Crystal record: ScCu5 (F-43m)

This crystal was derived from ZrCu5 (F-43m) by replacing Zr by Sc.

r2SCAN: meta-GGA DFT (our DFT code), gave the structure
PBEsol: plane-wave DFT (our DFT code), relaxed for itself

Computing times, on virtual CPUs of a shared AMD EPYC server
Method | k-points | One run
r2SCAN (our DFT code) | 9×9×9 | 39 s on 1 CPU
PBEsol (our DFT code) | 9×9×9 | 16 s on 1 CPU
r2SCAN+SOC (VASP) | 9×9×9 | not given
SCAN+rVV10 (VASP) | 9×9×9 | not given
HSE06 (our DFT code) | 7×7×7 | 57 s on 4 CPUs
One run is the wall time to compute the 6-atom cell from scratch, at fixed geometry with those k-points, plus any analysis of its bands, orbitals and charges, which differs between methods.

The plasma energy is the unscreened one, from the bands' slopes on the Fermi surface, which was sampled on a fine grid of its own, and not on the k-mesh. It is not the plasmon's energy, which is shifted by transitions between bands. Among metals that have been measured, Drude fits to optical data mostly come within 10% of such values for simple and noble metals. They are up to about 40% lower for transition metals and their compounds, and lower still for strongly correlated ones. The resistivity is only the part that phonons cause in a perfect, ordered crystal, by the Boltzmann equation with harmonic phonons and no thermal expansion. In tests, half of 74 compounds measured 1.1 to 2 times r2SCAN's value, or 1.2 to 2.1 times PBEsol's, in part from their defects. A quarter measured more, carbides often several times as much, and a few about a third less than was computed.

The crystal is cubic (F-43m). Its primitive cell in fractional coordinates:
a, b, c = 4.819, 4.819, 4.819 Å; α, β, γ = 60°, 60°, 60°
Cu 0.75 0.75 0.75
Cu 0.3757 0.8729 0.3757
Cu 0.3757 0.3757 0.8729
Cu 0.3757 0.3757 0.3757
Cu 0.8729 0.3757 0.3757
Sc 0 0 0

Property | Method and value
Formation energy (eV/atom) | r2SCAN gives −0.172, PBEsol gives −0.171
Volume per atom (Å³) | r2SCAN gives 13.19, PBEsol gives 12.98
Resistivity from phonons at 300 K (mean over directions), in μΩ cm | r2SCAN gives 25.2, PBEsol gives 27.2
Drude plasma energy (mean over directions), in eV | r2SCAN gives 4.07, PBEsol gives 3.62

It has no band gap in r2SCAN, and the states at the Fermi level are mainly Sc d, Cu d and Cu p. It has none in HSE06 either. In VASP, PBEsol gives a Drude plasma energy (mean over directions) of 3.73 eV (while in our DFT code it gives 3.62 eV).

At 0 K, r2SCAN finds no imaginary vibration in a supercell of 162 atoms.